ScCuCdAl (F-43m)

This crystal was derived from ScAuCdAl (F-43m; itself made from DyHg2Cd by substitution) by replacing Au by Cu.

Structure relaxed by PBEsol in the program VASP. Relaxed separately: the machine-learned potential PET-OMat-S and LDA (GPAW).

Computing times, on virtual CPUs of a shared server
Method | k-points | One run
PBEsol (VASP) | 10×10×10 | not given
LDA (GPAW) | 10×10×10 | 70 s on 2 CPUs
PET-OMat-S | n/a | under 1 s on 1 CPU
One run is the wall time to compute the 4-atom cell from scratch, at fixed geometry with those k-points, plus any analysis of its bands, orbitals and charges, which differs between methods.

The density of states is a broadened average over interpolated bands, and can be 20% or more from the value at the Fermi level itself. The Fermi velocity is from interpolated bands, which at times puts it 10 to 20% too low.

Property | PBEsol | PET-OMat-S | LDA
Formation energy (eV/atom) | −0.217 | −0.198 | n/a
Volume per atom (Å³) | 16.85 | 17.53 | 16.11
Bulk modulus (GPa) | n/a | 80 | n/a
Density of states at E_F (states/eV per atom) | 0.37 | n/a | 0.36
Mean Fermi velocity (10⁵ m/s) | 6.4 | n/a | 6.4

It has no band gap in PBEsol.

At 0 K, PET-OMat-S finds no imaginary vibration in a supercell of 32 atoms.

The crystal is cubic (F-43m). Its primitive cell in extended XYZ format, in Å:
4
Lattice="0 3.23 3.23 3.23 0 3.23 3.23 3.23 0" pbc="T T T"
Al 1.615 1.615 1.615
Sc 0 0 0
Cd 3.23 3.23 3.23
Cu 4.845 4.845 4.845